Relaxed structures: CH4N2O

Hydrostatic pressure was applied to CH4N2O. The atoms and the lattice relaxed at each pressure.

CH4N2O (P-421m), relaxed in rVV10 (our DFT code) (doubtful: two programs disagree under rVV10):
{"group": "P-42_1m", "cell": {"a": 5.508, "c": 4.673}, "sites": [["C", "2c", 0, 0.5, 0.3236], ["H", "4e", 0.1473, 0.3527, 0.9558], ["H", "4e", 0.2367, 0.7367, 0.7194], ["N", "4e", 0.1486, 0.3514, 0.1742], ["O", "2c", 0, 0.5, 0.5975]]}

CH4N2O (P-421m), relaxed in LDA (VASP):
{"group": "P-42_1m", "cell": {"a": 5.3, "c": 4.527}, "sites": [["C", "2c", 0, 0.5, 0.3189], ["H", "4e", 0.1491, 0.3509, 0.941], ["H", "4e", 0.226, 0.726, 0.722], ["N", "4e", 0.1527, 0.3473, 0.1685], ["O", "2c", 0, 0.5, 0.6022]]}

CH4N2O (P-421m), relaxed in r2SCAN+rVV10 (VASP):
{"group": "P-42_1m", "cell": {"a": 5.421, "c": 4.643}, "sites": [["C", "2c", 0, 0.5, 0.32], ["H", "4e", 0.1483, 0.3517, 0.9527], ["H", "4e", 0.2345, 0.7345, 0.7219], ["N", "4e", 0.1499, 0.3501, 0.171], ["O", "2c", 0, 0.5, 0.5943]]}

CH4N2O (P-421m), at 2 GPa, relaxed in HSE06+D3 (VASP):
{"group": "P-42_1m", "cell": {"a": 5.306, "c": 4.622}, "sites": [["C", "2c", 0, 0.5, 0.3199], ["H", "4e", 0.1513, 0.3487, 0.9537], ["H", "4e", 0.23, 0.73, 0.7204], ["N", "4e", 0.1523, 0.3477, 0.172], ["O", "2c", 0, 0.5, 0.5942]]}

CH4N2O (P-421m), at 2 GPa, relaxed in rVV10 (our DFT code):
{"group": "P-42_1m", "cell": {"a": 5.319, "c": 4.631}, "sites": [["C", "2c", 0, 0.5, 0.3149], ["H", "4e", 0.1536, 0.3464, 0.9462], ["H", "4e", 0.2281, 0.7281, 0.7235], ["N", "4e", 0.1538, 0.3462, 0.1664], ["O", "2c", 0, 0.5, 0.5919]]}

CH4N2O (P-421m), at 2 GPa, relaxed in r2SCAN+D3(BJ) (our DFT code):
{"group": "P-42_1m", "cell": {"a": 5.283, "c": 4.615}, "sites": [["C", "2c", 0, 0.5, 0.3145], ["H", "4e", 0.1529, 0.3472, 0.9473], ["H", "4e", 0.2288, 0.7288, 0.7246], ["N", "4e", 0.1534, 0.3466, 0.166], ["O", "2c", 0, 0.5, 0.589]]}

CH4N2O (P-421m), at 2 GPa, relaxed in r2SCAN+rVV10 (VASP):
{"group": "P-42_1m", "cell": {"a": 5.246, "c": 4.605}, "sites": [["C", "2c", 0, 0.5, 0.3125], ["H", "4e", 0.1542, 0.3458, 0.9445], ["H", "4e", 0.2263, 0.7263, 0.7252], ["N", "4e", 0.1548, 0.3452, 0.1644], ["O", "2c", 0, 0.5, 0.5897]]}

CH4N2O (P-421m), at 4 GPa, relaxed in HSE06+D3 (VASP):
{"group": "P-42_1m", "cell": {"a": 5.174, "c": 4.589}, "sites": [["C", "2c", 0, 0.5, 0.3137], ["H", "4e", 0.1557, 0.3443, 0.9468], ["H", "4e", 0.2238, 0.7238, 0.7231], ["N", "4e", 0.156, 0.344, 0.1664], ["O", "2c", 0, 0.5, 0.5904]]}

CH4N2O (P-421m), at 4 GPa, relaxed in rVV10 (our DFT code):
{"group": "P-42_1m", "cell": {"a": 5.198, "c": 4.599}, "sites": [["C", "2c", 0, 0.5, 0.3087], ["H", "4e", 0.158, 0.342, 0.9394], ["H", "4e", 0.2226, 0.7226, 0.7259], ["N", "4e", 0.1572, 0.3428, 0.1609], ["O", "2c", 0, 0.5, 0.588]]}

CH4N2O (P-421m), at 4 GPa, relaxed in r2SCAN+D3(BJ) (our DFT code):
{"group": "P-42_1m", "cell": {"a": 5.159, "c": 4.583}, "sites": [["C", "2c", 0, 0.5, 0.3089], ["H", "4e", 0.1572, 0.3428, 0.9409], ["H", "4e", 0.223, 0.723, 0.7268], ["N", "4e", 0.157, 0.343, 0.161], ["O", "2c", 0, 0.5, 0.5857]]}

CH4N2O (P-421m), at 4 GPa, relaxed in r2SCAN+rVV10 (VASP):
{"group": "P-42_1m", "cell": {"a": 5.132, "c": 4.575}, "sites": [["C", "2c", 0, 0.5, 0.3072], ["H", "4e", 0.1583, 0.3417, 0.9386], ["H", "4e", 0.2209, 0.7209, 0.7272], ["N", "4e", 0.1581, 0.3419, 0.1597], ["O", "2c", 0, 0.5, 0.5865]]}

CH4N2O (P-421m), at 6 GPa, relaxed in HSE06+D3 (VASP):
{"group": "P-42_1m", "cell": {"a": 5.082, "c": 4.562}, "sites": [["C", "2c", 0, 0.5, 0.3094], ["H", "4e", 0.1587, 0.3413, 0.9417], ["H", "4e", 0.2194, 0.7194, 0.7249], ["N", "4e", 0.1587, 0.3413, 0.1625], ["O", "2c", 0, 0.5, 0.588]]}

CH4N2O (P-421m), at 6 GPa, relaxed in rVV10 (our DFT code):
{"group": "P-42_1m", "cell": {"a": 5.108, "c": 4.574}, "sites": [["C", "2c", 0, 0.5, 0.3041], ["H", "4e", 0.1614, 0.3386, 0.9342], ["H", "4e", 0.2185, 0.7185, 0.7274], ["N", "4e", 0.1599, 0.3401, 0.1567], ["O", "2c", 0, 0.5, 0.5851]]}

CH4N2O (P-421m), at 6 GPa, relaxed in r2SCAN+D3(BJ) (our DFT code):
{"group": "P-42_1m", "cell": {"a": 5.067, "c": 4.558}, "sites": [["C", "2c", 0, 0.5, 0.3046], ["H", "4e", 0.1605, 0.3395, 0.9361], ["H", "4e", 0.2187, 0.7187, 0.7282], ["N", "4e", 0.1597, 0.3403, 0.1572], ["O", "2c", 0, 0.5, 0.5832]]}

CH4N2O (P-421m), at 6 GPa, relaxed in LDA (VASP):
{"group": "P-42_1m", "cell": {"a": 4.987, "c": 4.459}, "sites": [["C", "2c", 0, 0.5, 0.301], ["H", "4e", 0.1617, 0.3383, 0.9231], ["H", "4e", 0.2111, 0.7111, 0.7274], ["N", "4e", 0.1621, 0.3379, 0.1534], ["O", "2c", 0, 0.5, 0.5895]]}

CH4N2O (P-421m), at 6 GPa, relaxed in r2SCAN+rVV10 (VASP):
{"group": "P-42_1m", "cell": {"a": 5.045, "c": 4.551}, "sites": [["C", "2c", 0, 0.5, 0.3031], ["H", "4e", 0.1615, 0.3385, 0.934], ["H", "4e", 0.2168, 0.7168, 0.7284], ["N", "4e", 0.1607, 0.3393, 0.1561], ["O", "2c", 0, 0.5, 0.5842]]}
